Relaxed structures: Mn8Co10NiPd

Hydrostatic pressure was applied to Mn8Co10NiPd. The atoms and the lattice relaxed at each pressure.

Mn8Co10NiPd (I4/mmm), at 2.5 GPa, spin-polarized, relaxed in PBEsol:
{"group": "I4/mmm", "cell": {"a": 3.937, "c": 28.451}, "sites": [["Co", "4d", 0, 0.5, 0.25], ["Co", "8g", 0, 0.5, 0.0559], ["Co", "8g", 0, 0.5, 0.1513], ["Mn", "4e", 0, 0, 0.1017], ["Mn", "4e", 0, 0, 0.2006], ["Mn", "4e", 0, 0, 0.2994], ["Mn", "4e", 0, 0, 0.3985], ["Ni", "2b", 0, 0, 0.5], ["Pd", "2a", 0, 0, 0]]}

Mn8Co10NiPd (I4/mmm), at 5 GPa, spin-polarized, relaxed in PBEsol:
{"group": "I4/mmm", "cell": {"a": 3.923, "c": 28.343}, "sites": [["Co", "4d", 0, 0.5, 0.25], ["Co", "8g", 0, 0.5, 0.0559], ["Co", "8g", 0, 0.5, 0.1513], ["Mn", "4e", 0, 0, 0.1016], ["Mn", "4e", 0, 0, 0.2006], ["Mn", "4e", 0, 0, 0.2994], ["Mn", "4e", 0, 0, 0.3986], ["Ni", "2b", 0, 0, 0.5], ["Pd", "2a", 0, 0, 0]]}

Mn8Co10NiPd (I4/mmm), at 7.5 GPa, spin-polarized, relaxed in PBEsol:
{"group": "I4/mmm", "cell": {"a": 3.91, "c": 28.239}, "sites": [["Co", "4d", 0, 0.5, 0.25], ["Co", "8g", 0, 0.5, 0.0559], ["Co", "8g", 0, 0.5, 0.1513], ["Mn", "4e", 0, 0, 0.1015], ["Mn", "4e", 0, 0, 0.2005], ["Mn", "4e", 0, 0, 0.2995], ["Mn", "4e", 0, 0, 0.3987], ["Ni", "2b", 0, 0, 0.5], ["Pd", "2a", 0, 0, 0]]}
